Relaxed structures: Cu3TaS4

In Cu3TaS4, every S atom was replaced by Se or Te. Each began in the structure of Cu3TaS4, and the atoms and the lattice relaxed within its symmetry.

Cu3TaS4 (P-43m), relaxed in LDA (GPAW):
{"group": "P-43m", "cell": {"a": 5.364}, "sites": [["Cu", "3d", 0, 0, 0.5], ["S", "4e", 0.2466, 0.2466, 0.2466], ["Ta", "1a", 0, 0, 0]]}

Cu3TaS4 (P-43m), relaxed in rSCAN (GPAW):
{"group": "P-43m", "cell": {"a": 5.498}, "sites": [["Cu", "3d", 0, 0, 0.5], ["S", "4e", 0.2421, 0.2421, 0.2421], ["Ta", "1a", 0, 0, 0]]}

Cu3TaSe4 (P-43m), relaxed in LDA (GPAW):
{"group": "P-43m", "cell": {"a": 5.524}, "sites": [["Cu", "3d", 0, 0, 0.5], ["Se", "4e", 0.2538, 0.2538, 0.2538], ["Ta", "1a", 0, 0, 0]]}

Cu3TaSe4 (P-43m), relaxed in rSCAN (GPAW):
{"group": "P-43m", "cell": {"a": 5.673}, "sites": [["Cu", "3d", 0, 0, 0.5], ["Se", "4e", 0.2485, 0.2485, 0.2485], ["Ta", "1a", 0, 0, 0]]}

Cu3TaTe4 (P-43m), relaxed in PBE (VASP):
{"group": "P-43m", "cell": {"a": 6.012}, "sites": [["Cu", "3d", 0, 0, 0.5], ["Ta", "1a", 0, 0, 0], ["Te", "4e", 0.2561, 0.2561, 0.2561]]}

Cu3TaTe4 (P-43m), relaxed in rSCAN (GPAW):
{"group": "P-43m", "cell": {"a": 5.961}, "sites": [["Cu", "3d", 0, 0, 0.5], ["Ta", "1a", 0, 0, 0], ["Te", "4e", 0.256, 0.256, 0.256]]}

Cu3TaSe4 (P-43m), held on the lattice of Cu3TaS4, relaxed in PBE (VASP):
{"group": "P-43m", "cell": {"a": 5.556}, "sites": [["Cu", "3d", 0, 0, 0.5], ["Se", "4e", 0.2562, 0.2562, 0.2562], ["Ta", "1a", 0, 0, 0]]}

Cu3TaSe4 (P-43m), held on the lattice of Cu3TaS4, relaxed in LDA (GPAW):
{"group": "P-43m", "cell": {"a": 5.365}, "sites": [["Cu", "3d", 0, 0, 0.5], ["Se", "4e", 0.2622, 0.2622, 0.2622], ["Ta", "1a", 0, 0, 0]]}

Cu3TaSe4 (P-43m), held on the lattice of Cu3TaS4, relaxed in rSCAN (GPAW):
{"group": "P-43m", "cell": {"a": 5.498}, "sites": [["Cu", "3d", 0, 0, 0.5], ["Se", "4e", 0.2568, 0.2568, 0.2568], ["Ta", "1a", 0, 0, 0]]}
